Relaxed structures: Mn3GaN

In Mn3GaN, every Ga atom was replaced by Al, Ni, In or Sn. Each began in the structure of Mn3GaN, and the atoms and the lattice relaxed within its symmetry.

Mn3GaN (Pm-3m), spin-polarized, relaxed in SCAN (VASP) (doubtful):
{"group": "Pm-3m", "cell": {"a": 3.909}, "sites": [["Ga", "1a", 0, 0, 0], ["Mn", "3c", 0, 0.5, 0.5], ["N", "1b", 0.5, 0.5, 0.5]]}

Mn3AlN (Pm-3m), spin-polarized, relaxed in PBEsol (Quantum ESPRESSO):
{"group": "Pm-3m", "cell": {"a": 3.722}, "sites": [["Al", "1a", 0, 0, 0], ["Mn", "3c", 0, 0.5, 0.5], ["N", "1b", 0.5, 0.5, 0.5]]}

Mn3AlN (Pm-3m), spin-polarized, relaxed in PBE (VASP):
{"group": "Pm-3m", "cell": {"a": 3.768}, "sites": [["Al", "1a", 0, 0, 0], ["Mn", "3c", 0, 0.5, 0.5], ["N", "1b", 0.5, 0.5, 0.5]]}

Mn3AlN (Pm-3m), spin-polarized, relaxed in SCAN (VASP) (doubtful):
{"group": "Pm-3m", "cell": {"a": 3.912}, "sites": [["Al", "1a", 0, 0, 0], ["Mn", "3c", 0, 0.5, 0.5], ["N", "1b", 0.5, 0.5, 0.5]]}

Mn3NiN (Pm-3m), spin-polarized, unstable to distortion according to a learned potential, relaxed in PBE (VASP) (doubtful):
{"group": "Pm-3m", "cell": {"a": 3.838}, "sites": [["Mn", "3c", 0, 0.5, 0.5], ["N", "1b", 0.5, 0.5, 0.5], ["Ni", "1a", 0, 0, 0]]}

Mn3NiN (Pm-3m), spin-polarized, unstable to distortion according to a learned potential, relaxed in SCAN (VASP) (doubtful):
{"group": "Pm-3m", "cell": {"a": 3.876}, "sites": [["Mn", "3c", 0, 0.5, 0.5], ["N", "1b", 0.5, 0.5, 0.5], ["Ni", "1a", 0, 0, 0]]}

Mn3InN (Pm-3m), spin-polarized, relaxed in PBEsol (Quantum ESPRESSO):
{"group": "Pm-3m", "cell": {"a": 3.821}, "sites": [["In", "1a", 0, 0, 0], ["Mn", "3c", 0, 0.5, 0.5], ["N", "1b", 0.5, 0.5, 0.5]]}

Mn3InN (Pm-3m), spin-polarized, relaxed in PBE (VASP):
{"group": "Pm-3m", "cell": {"a": 3.879}, "sites": [["In", "1a", 0, 0, 0], ["Mn", "3c", 0, 0.5, 0.5], ["N", "1b", 0.5, 0.5, 0.5]]}

Mn3InN (Pm-3m), spin-polarized, relaxed in SCAN (VASP) (doubtful):
{"group": "Pm-3m", "cell": {"a": 4.024}, "sites": [["In", "1a", 0, 0, 0], ["Mn", "3c", 0, 0.5, 0.5], ["N", "1b", 0.5, 0.5, 0.5]]}

Mn3SnN (Pm-3m), spin-polarized, relaxed in PBE (VASP):
{"group": "Pm-3m", "cell": {"a": 3.873}, "sites": [["Mn", "3c", 0, 0.5, 0.5], ["N", "1b", 0.5, 0.5, 0.5], ["Sn", "1a", 0, 0, 0]]}

Mn3SnN (Pm-3m), spin-polarized, relaxed in SCAN (VASP) (doubtful):
{"group": "Pm-3m", "cell": {"a": 4.088}, "sites": [["Mn", "3c", 0, 0.5, 0.5], ["N", "1b", 0.5, 0.5, 0.5], ["Sn", "1a", 0, 0, 0]]}

Mn3SnN (Pm-3m), held on the lattice of Mn3GaN, spin-polarized, relaxed in PBEsol (Quantum ESPRESSO):
{"group": "Pm-3m", "cell": {"a": 3.724}, "sites": [["Mn", "3c", 0, 0.5, 0.5], ["N", "1b", 0.5, 0.5, 0.5], ["Sn", "1a", 0, 0, 0]]}

Mn3SnN (Pm-3m), held on the lattice of Mn3GaN, spin-polarized, relaxed in PBE (VASP):
{"group": "Pm-3m", "cell": {"a": 3.776}, "sites": [["Mn", "3c", 0, 0.5, 0.5], ["N", "1b", 0.5, 0.5, 0.5], ["Sn", "1a", 0, 0, 0]]}

Mn3SnN (Pm-3m), held on the lattice of Mn3GaN, spin-polarized, relaxed in SCAN (VASP) (doubtful):
{"group": "Pm-3m", "cell": {"a": 3.909}, "sites": [["Mn", "3c", 0, 0.5, 0.5], ["N", "1b", 0.5, 0.5, 0.5], ["Sn", "1a", 0, 0, 0]]}
